Relaxed structures: AuAl

In AuAl, every Al atom was replaced by Ga, Sn or Pt. Each began in the structure of AuAl, and the atoms and the lattice relaxed within its symmetry.

AuAl (P-6m2), relaxed in LDA (GPAW):
{"group": "P-6m2", "cell": {"a": 3.842, "c": 2.808}, "sites": [["Al", "1b", 0, 0, 0.5], ["Au", "1e", "2/3", "1/3", 0]]}

AuAl (P-6m2), relaxed in LAK (VASP):
{"group": "P-6m2", "cell": {"a": 3.961, "c": 2.83}, "sites": [["Al", "1b", 0, 0, 0.5], ["Au", "1e", "2/3", "1/3", 0]]}

AuGa (P-6m2), relaxed in r2SCAN (VASP):
{"group": "P-6m2", "cell": {"a": 3.961, "c": 2.799}, "sites": [["Au", "1e", "2/3", "1/3", 0], ["Ga", "1b", 0, 0, 0.5]]}

AuGa (P-6m2), relaxed in PBEsol (VASP):
{"group": "P-6m2", "cell": {"a": 3.926, "c": 2.798}, "sites": [["Au", "1e", "2/3", "1/3", 0], ["Ga", "1b", 0, 0, 0.5]]}

AuGa (P-6m2), relaxed in LDA (GPAW):
{"group": "P-6m2", "cell": {"a": 3.888, "c": 2.793}, "sites": [["Au", "1e", "2/3", "1/3", 0], ["Ga", "1b", 0, 0, 0.5]]}

AuGa (P-6m2), relaxed in N12 (VASP):
{"group": "P-6m2", "cell": {"a": 3.947, "c": 2.813}, "sites": [["Au", "1e", "2/3", "1/3", 0], ["Ga", "1b", 0, 0, 0.5]]}

AuGa (P-6m2), relaxed in LAK (VASP):
{"group": "P-6m2", "cell": {"a": 4.084, "c": 2.836}, "sites": [["Au", "1e", "2/3", "1/3", 0], ["Ga", "1b", 0, 0, 0.5]]}

AuSn (P-6m2), unstable to distortion according to a learned potential, relaxed in r2SCAN (VASP):
{"group": "P-6m2", "cell": {"a": 4.243, "c": 3.106}, "sites": [["Au", "1e", "2/3", "1/3", 0], ["Sn", "1b", 0, 0, 0.5]]}

AuSn (P-6m2), unstable to distortion according to a learned potential, relaxed in PBEsol (VASP):
{"group": "P-6m2", "cell": {"a": 4.194, "c": 3.099}, "sites": [["Au", "1e", "2/3", "1/3", 0], ["Sn", "1b", 0, 0, 0.5]]}

AuSn (P-6m2), unstable to distortion according to a learned potential, relaxed in LDA (GPAW):
{"group": "P-6m2", "cell": {"a": 4.141, "c": 3.084}, "sites": [["Au", "1e", "2/3", "1/3", 0], ["Sn", "1b", 0, 0, 0.5]]}

AuSn (P-6m2), unstable to distortion according to a learned potential, relaxed in N12 (VASP):
{"group": "P-6m2", "cell": {"a": 4.244, "c": 3.095}, "sites": [["Au", "1e", "2/3", "1/3", 0], ["Sn", "1b", 0, 0, 0.5]]}

AuSn (P-6m2), unstable to distortion according to a learned potential, relaxed in LAK (VASP):
{"group": "P-6m2", "cell": {"a": 4.401, "c": 3.179}, "sites": [["Au", "1e", "2/3", "1/3", 0], ["Sn", "1b", 0, 0, 0.5]]}

AuPt (P-6m2), unstable to distortion according to a learned potential, relaxed in r2SCAN (VASP):
{"group": "P-6m2", "cell": {"a": 4.148, "c": 2.707}, "sites": [["Au", "1e", "2/3", "1/3", 0], ["Pt", "1b", 0, 0, 0.5]]}

AuPt (P-6m2), unstable to distortion according to a learned potential, relaxed in PBEsol (VASP):
{"group": "P-6m2", "cell": {"a": 4.113, "c": 2.686}, "sites": [["Au", "1e", "2/3", "1/3", 0], ["Pt", "1b", 0, 0, 0.5]]}

AuPt (P-6m2), unstable to distortion according to a learned potential, relaxed in LDA (GPAW):
{"group": "P-6m2", "cell": {"a": 4.089, "c": 2.678}, "sites": [["Au", "1e", "2/3", "1/3", 0], ["Pt", "1b", 0, 0, 0.5]]}

AuPt (P-6m2), unstable to distortion according to a learned potential, relaxed in N12 (VASP):
{"group": "P-6m2", "cell": {"a": 4.143, "c": 2.706}, "sites": [["Au", "1e", "2/3", "1/3", 0], ["Pt", "1b", 0, 0, 0.5]]}

AuPt (P-6m2), unstable to distortion according to a learned potential, relaxed in LAK (VASP):
{"group": "P-6m2", "cell": {"a": 4.27, "c": 2.753}, "sites": [["Au", "1e", "2/3", "1/3", 0], ["Pt", "1b", 0, 0, 0.5]]}

AuSn (P-6m2), held on the lattice of AuAl, relaxed in r2SCAN (VASP):
{"group": "P-6m2", "cell": {"a": 3.898, "c": 2.814}, "sites": [["Au", "1e", "2/3", "1/3", 0], ["Sn", "1b", 0, 0, 0.5]]}

AuSn (P-6m2), held on the lattice of AuAl, relaxed in PBEsol (VASP):
{"group": "P-6m2", "cell": {"a": 3.874, "c": 2.816}, "sites": [["Au", "1e", "2/3", "1/3", 0], ["Sn", "1b", 0, 0, 0.5]]}

AuSn (P-6m2), held on the lattice of AuAl, relaxed in LDA (GPAW):
{"group": "P-6m2", "cell": {"a": 3.842, "c": 2.808}, "sites": [["Au", "1e", "2/3", "1/3", 0], ["Sn", "1b", 0, 0, 0.5]]}

AuSn (P-6m2), held on the lattice of AuAl, relaxed in N12 (VASP):
{"group": "P-6m2", "cell": {"a": 3.861, "c": 2.826}, "sites": [["Au", "1e", "2/3", "1/3", 0], ["Sn", "1b", 0, 0, 0.5]]}

AuSn (P-6m2), held on the lattice of AuAl, relaxed in LAK (VASP):
{"group": "P-6m2", "cell": {"a": 3.961, "c": 2.83}, "sites": [["Au", "1e", "2/3", "1/3", 0], ["Sn", "1b", 0, 0, 0.5]]}
